Relaxed structures: Cu3In4Sn

In Cu3In4Sn, every Cu atom was replaced by Ni or Au. Each began in the structure of Cu3In4Sn, and the atoms and the lattice relaxed within its symmetry.

Cu3In4Sn (P4mm), unstable to distortion according to a learned potential, relaxed in r2SCAN (VASP):
{"group": "P4mm", "cell": {"a": 3.178, "c": 15.586}, "sites": [["Cu", "1b", 0.5, 0.5, 0.4117], ["Cu", "1b", 0.5, 0.5, 0.6268], ["Cu", "1b", 0.5, 0.5, 0.8401], ["In", "1a", 0, 0, 0.5201], ["In", "1a", 0, 0, 0.7347], ["In", "1a", 0, 0, 0.9507], ["In", "1b", 0.5, 0.5, 0.1167], ["Sn", "1a", 0, 0, 0.2991]]}

Cu3In4Sn (P4mm), unstable to distortion according to a learned potential, relaxed in PBEsol (GPAW):
{"group": "P4mm", "cell": {"a": 3.155, "c": 15.354}, "sites": [["Cu", "1b", 0.5, 0.5, 0.4091], ["Cu", "1b", 0.5, 0.5, 0.6266], ["Cu", "1b", 0.5, 0.5, 0.8427], ["In", "1a", 0, 0, 0.5184], ["In", "1a", 0, 0, 0.7358], ["In", "1a", 0, 0, 0.9542], ["In", "1b", 0.5, 0.5, 0.1185], ["Sn", "1a", 0, 0, 0.2946]]}

Cu3In4Sn (P4mm), unstable to distortion according to a learned potential, relaxed in optB88-vdW (SIESTA):
{"group": "P4mm", "cell": {"a": 3.256, "c": 15.803}, "sites": [["Cu", "1b", 0.5, 0.5, 0.4132], ["Cu", "1b", 0.5, 0.5, 0.6256], ["Cu", "1b", 0.5, 0.5, 0.8387], ["In", "1a", 0, 0, 0.5198], ["In", "1a", 0, 0, 0.7337], ["In", "1a", 0, 0, 0.9506], ["In", "1b", 0.5, 0.5, 0.1183], ["Sn", "1a", 0, 0, 0.3001]]}

Ni3In4Sn (P4mm), unstable to distortion according to a learned potential, relaxed in PBEsol (GPAW):
{"group": "P4mm", "cell": {"a": 3.118, "c": 14.498}, "sites": [["In", "1a", 0, 0, 0.5206], ["In", "1a", 0, 0, 0.7322], ["In", "1a", 0, 0, 0.9462], ["In", "1b", 0.5, 0.5, 0.1199], ["Ni", "1b", 0.5, 0.5, 0.414], ["Ni", "1b", 0.5, 0.5, 0.6267], ["Ni", "1b", 0.5, 0.5, 0.8361], ["Sn", "1a", 0, 0, 0.3043]]}

Ni3In4Sn (P4mm), unstable to distortion according to a learned potential, relaxed in optB88-vdW (SIESTA):
{"group": "P4mm", "cell": {"a": 3.195, "c": 14.913}, "sites": [["In", "1a", 0, 0, 0.5223], ["In", "1a", 0, 0, 0.731], ["In", "1a", 0, 0, 0.9428], ["In", "1b", 0.5, 0.5, 0.1178], ["Ni", "1b", 0.5, 0.5, 0.4191], ["Ni", "1b", 0.5, 0.5, 0.6265], ["Ni", "1b", 0.5, 0.5, 0.8321], ["Sn", "1a", 0, 0, 0.3084]]}

Au3In4Sn (P4mm), unstable to distortion according to a learned potential, relaxed in r2SCAN (VASP):
{"group": "P4mm", "cell": {"a": 3.562, "c": 14.236}, "sites": [["Au", "1b", 0.5, 0.5, 0.3995], ["Au", "1b", 0.5, 0.5, 0.6259], ["Au", "1b", 0.5, 0.5, 0.8509], ["In", "1a", 0, 0, 0.5162], ["In", "1a", 0, 0, 0.7383], ["In", "1a", 0, 0, 0.9639], ["In", "1b", 0.5, 0.5, 0.1144], ["Sn", "1a", 0, 0, 0.2908]]}

Au3In4Sn (P4mm), unstable to distortion according to a learned potential, relaxed in PBEsol (GPAW):
{"group": "P4mm", "cell": {"a": 3.505, "c": 14.134}, "sites": [["Au", "1b", 0.5, 0.5, 0.3982], ["Au", "1b", 0.5, 0.5, 0.6261], ["Au", "1b", 0.5, 0.5, 0.8532], ["In", "1a", 0, 0, 0.5141], ["In", "1a", 0, 0, 0.7394], ["In", "1a", 0, 0, 0.9678], ["In", "1b", 0.5, 0.5, 0.1175], ["Sn", "1a", 0, 0, 0.2839]]}

Au3In4Sn (P4mm), unstable to distortion according to a learned potential, relaxed in optB88-vdW (SIESTA):
{"group": "P4mm", "cell": {"a": 3.622, "c": 14.438}, "sites": [["Au", "1b", 0.5, 0.5, 0.4006], ["Au", "1b", 0.5, 0.5, 0.6253], ["Au", "1b", 0.5, 0.5, 0.8512], ["In", "1a", 0, 0, 0.5151], ["In", "1a", 0, 0, 0.7385], ["In", "1a", 0, 0, 0.9651], ["In", "1b", 0.5, 0.5, 0.1161], ["Sn", "1a", 0, 0, 0.2881]]}

Au3In4Sn (P4mm), held on the lattice of Cu3In4Sn, relaxed in r2SCAN (VASP):
{"group": "P4mm", "cell": {"a": 3.177, "c": 15.582}, "sites": [["Au", "1b", 0.5, 0.5, 0.3908], ["Au", "1b", 0.5, 0.5, 0.6266], ["Au", "1b", 0.5, 0.5, 0.8617], ["In", "1a", 0, 0, 0.5086], ["In", "1a", 0, 0, 0.7445], ["In", "1a", 0, 0, 0.978], ["In", "1b", 0.5, 0.5, 0.1198], ["Sn", "1a", 0, 0, 0.27]]}

Au3In4Sn (P4mm), held on the lattice of Cu3In4Sn, relaxed in PBEsol (GPAW):
{"group": "P4mm", "cell": {"a": 3.155, "c": 15.355}, "sites": [["Au", "1b", 0.5, 0.5, 0.39], ["Au", "1b", 0.5, 0.5, 0.6267], ["Au", "1b", 0.5, 0.5, 0.8623], ["In", "1a", 0, 0, 0.5083], ["In", "1a", 0, 0, 0.7449], ["In", "1a", 0, 0, 0.9792], ["In", "1b", 0.5, 0.5, 0.1199], ["Sn", "1a", 0, 0, 0.2688]]}

Au3In4Sn (P4mm), held on the lattice of Cu3In4Sn, relaxed in optB88-vdW (SIESTA):
{"group": "P4mm", "cell": {"a": 3.257, "c": 15.804}, "sites": [["Au", "1b", 0.5, 0.5, 0.3925], ["Au", "1b", 0.5, 0.5, 0.6264], ["Au", "1b", 0.5, 0.5, 0.8601], ["In", "1a", 0, 0, 0.5093], ["In", "1a", 0, 0, 0.7435], ["In", "1a", 0, 0, 0.9767], ["In", "1b", 0.5, 0.5, 0.12], ["Sn", "1a", 0, 0, 0.2715]]}
